Relaxed structures: TaSi2

In TaSi2, one Si atom in 18 was replaced by Cr, Mo or Pd. All runs used one cell of 27 atoms, in which the atoms and the lattice relaxed.

TaSi2 (P3212), relaxed in r2SCAN+D3(BJ)-ATM:
{"group": "P3_212", "cell": {"a": 4.761, "c": 6.541}, "sites": [["Si", "3a", 0.0164, 0.5082, 0], ["Si", "3a", 0.175, 0.35, "1/3"], ["Ta", "3a", 0.3331, 0.1666, 0]]}

Cr substituting for Si in TaSi2 (P3212), 1 in 18, spin-polarized, relaxed in r2SCAN:
27
Lattice="4.7785 0 6.6116 -2.3861 4.1424 6.6093 -2.3861 -4.1424 6.6093" pbc="T T T"
Si -1.176 -0.692 4.406
Si 1.125 0.641 4.419
Ta -1.195 2.059 4.418
Cr -2.386 -2.773 6.609
Si -0.077 -1.366 6.606
Ta 2.359 -0.032 6.615
Ta -2.386 0.072 6.609
Si 0.009 1.312 6.618
Si -2.386 2.884 6.609
Si 1.133 -0.648 8.792
Si -1.133 0.656 8.819
Si 3.654 0.665 8.796
Ta 1.194 2.078 8.819
Si -1.258 3.511 8.8
Ta -1.157 -2.063 8.892
Ta 1.164 -2.063 10.938
Si -1.127 -0.648 11.038
Si -3.647 0.665 11.034
Si 1.139 0.656 11.011
Ta -1.188 2.078 11.011
Si 1.264 3.511 11.03
Si 0.083 -1.366 13.225
Ta -2.352 -0.032 13.215
Si -0.002 1.312 13.212
Si 1.182 -0.692 15.424
Si -1.119 0.641 15.411
Ta 1.202 2.059 15.412

Cr substituting for Si in TaSi2 (P3212), 1 in 18, spin-polarized, relaxed in PBEsol:
27
Lattice="4.7542 0 6.6101 -2.3703 4.1129 6.6051 -2.3703 -4.1129 6.6051" pbc="T T T"
Si -1.16 -0.688 4.393
Si 1.136 0.646 4.422
Ta -1.185 2.046 4.418
Cr -2.37 -2.702 6.605
Si -0.066 -1.367 6.589
Ta -2.37 0.028 6.605
Ta 2.382 -0.004 6.619
Si 0.003 1.308 6.615
Si -2.37 2.878 6.605
Si 1.138 -0.661 8.786
Si -1.134 0.651 8.811
Si 3.648 0.672 8.78
Ta 1.185 2.053 8.812
Si -1.244 3.467 8.801
Ta -1.165 -2.057 8.857
Ta 1.178 -2.057 10.963
Si -1.124 -0.661 11.034
Si -3.634 0.672 11.04
Si 1.147 0.651 11.009
Ta -1.171 2.053 11.009
Si 1.258 3.467 11.019
Si 0.08 -1.367 13.231
Ta -2.368 -0.004 13.202
Si 0.01 1.308 13.205
Si 1.174 -0.688 15.427
Si -1.122 0.646 15.398
Ta 1.199 2.046 15.402

Mo substituting for Si in TaSi2 (P3212), 1 in 18, relaxed in r2SCAN:
27
Lattice="4.7916 0 6.6554 -2.3812 4.1372 6.6446 -2.3812 -4.1372 6.6446" pbc="T T T"
Si -1.162 -0.734 4.429
Si 1.135 0.634 4.458
Ta -1.195 2.041 4.461
Mo -2.381 -2.595 6.645
Ta -2.381 0.059 6.645
Si -2.381 2.903 6.645
Si -0.012 -1.34 6.656
Ta 2.401 -0.002 6.669
Si 0.016 1.309 6.658
Si 1.155 -0.651 8.84
Ta -1.134 -2.075 8.945
Si 3.669 0.645 8.874
Si -1.113 0.659 8.869
Ta 1.204 2.061 8.861
Si -1.252 3.474 8.854
Ta 1.164 -2.075 11
Si -1.126 -0.651 11.105
Si -3.639 0.645 11.07
Si 1.142 0.659 11.076
Ta -1.175 2.061 11.084
Si 1.281 3.474 11.09
Si 0.041 -1.34 13.289
Ta -2.372 -0.002 13.276
Si 0.013 1.309 13.287
Si 1.191 -0.734 15.516
Si -1.106 0.634 15.487
Ta 1.224 2.041 15.484

Mo substituting for Si in TaSi2 (P3212), 1 in 18, relaxed in PBEsol:
27
Lattice="4.7737 0 6.6538 -2.3675 4.1223 6.6396 -2.3675 -4.1223 6.6396" pbc="T T T"
Si -1.16 -0.728 4.423
Si 1.138 0.637 4.458
Ta -1.188 2.035 4.455
Mo -2.368 -2.598 6.64
Ta -2.368 0.054 6.64
Si -2.368 2.886 6.64
Si -0.009 -1.34 6.651
Ta 2.399 0.003 6.665
Si 0.016 1.315 6.655
Si 1.162 -0.655 8.835
Ta -1.13 -2.068 8.935
Si 3.655 0.645 8.87
Si -1.114 0.659 8.863
Ta 1.203 2.053 8.857
Si -1.233 3.457 8.853
Ta 1.169 -2.068 10.998
Si -1.123 -0.655 11.098
Si -3.616 0.645 11.063
Si 1.152 0.659 11.07
Ta -1.164 2.053 11.076
Si 1.272 3.457 11.08
Si 0.048 -1.34 13.282
Ta -2.36 0.003 13.268
Si 0.023 1.315 13.278
Si 1.198 -0.728 15.51
Si -1.099 0.637 15.475
Ta 1.227 2.035 15.478

Pd substituting for Si in TaSi2 (P3212), 1 in 18, relaxed in r2SCAN:
27
Lattice="4.7922 0 6.6107 -2.388 4.151 6.6047 -2.388 -4.151 6.6047" pbc="T T T"
Si -1.185 -0.677 4.397
Si 1.125 0.635 4.424
Ta -1.2 2.063 4.416
Pd -2.388 -2.783 6.605
Si -0.106 -1.379 6.595
Ta 2.35 -0.042 6.604
Ta -2.388 0.095 6.605
Si 0.01 1.312 6.615
Si -2.388 2.931 6.605
Si 1.143 -0.649 8.777
Si -1.135 0.658 8.817
Si 3.674 0.668 8.781
Ta 1.213 2.081 8.806
Si -1.25 3.505 8.802
Ta -1.13 -2.072 8.91
Ta 1.146 -2.072 10.91
Si -1.126 -0.649 11.043
Si -3.657 0.668 11.039
Si 1.152 0.658 11.003
Ta -1.197 2.081 11.014
Si 1.266 3.505 11.018
Si 0.123 -1.379 13.225
Ta -2.334 -0.042 13.217
Si 0.006 1.312 13.205
Si 1.201 -0.677 15.423
Si -1.108 0.635 15.396
Ta 1.217 2.063 15.404

Pd substituting for Si in TaSi2 (P3212), 1 in 18, relaxed in PBEsol:
27
Lattice="4.7749 0 6.6048 -2.3775 4.1355 6.5974 -2.3775 -4.1355 6.5974" pbc="T T T"
Si -1.183 -0.673 4.391
Si 1.129 0.638 4.421
Ta -1.193 2.058 4.409
Pd -2.377 -2.77 6.597
Si -0.105 -1.383 6.586
Ta 2.346 -0.042 6.595
Ta -2.377 0.09 6.597
Si 0.01 1.316 6.609
Si -2.377 2.914 6.597
Si 1.147 -0.652 8.768
Si -1.137 0.659 8.808
Si 3.656 0.672 8.769
Ta 1.208 2.073 8.798
Si -1.235 3.487 8.796
Ta -1.129 -2.064 8.896
Ta 1.149 -2.064 10.903
Si -1.127 -0.652 11.032
Si -3.636 0.672 11.031
Si 1.157 0.659 10.992
Ta -1.188 2.073 11.002
Si 1.255 3.487 11.004
Si 0.125 -1.383 13.213
Ta -2.326 -0.042 13.204
Si 0.01 1.316 13.191
Si 1.203 -0.673 15.409
Si -1.109 0.638 15.379
Ta 1.213 2.058 15.39

Pd substituting for Si in TaSi2 (P3212), 1 in 18, relaxed in r2SCAN+D3(BJ)-ATM:
27
Lattice="4.7749 0 6.5939 -2.3793 4.1358 6.5879 -2.3793 -4.1358 6.5879" pbc="T T T"
Si -1.182 -0.676 4.386
Si 1.12 0.633 4.412
Ta -1.197 2.055 4.405
Pd -2.379 -2.771 6.588
Si -0.103 -1.371 6.579
Ta 2.342 -0.04 6.586
Ta -2.379 0.096 6.588
Si 0.01 1.308 6.599
Si -2.379 2.92 6.588
Si 1.14 -0.647 8.755
Si -1.131 0.655 8.795
Si 3.659 0.665 8.76
Ta 1.209 2.073 8.784
Si -1.244 3.492 8.78
Ta -1.126 -2.065 8.886
Ta 1.143 -2.065 10.883
Si -1.124 -0.647 11.015
Si -3.643 0.665 11.009
Si 1.147 0.655 10.975
Ta -1.193 2.073 10.986
Si 1.261 3.492 10.99
Si 0.119 -1.371 13.19
Ta -2.326 -0.04 13.183
Si 0.006 1.308 13.171
Si 1.198 -0.676 15.383
Si -1.104 0.633 15.357
Ta 1.213 2.055 15.364
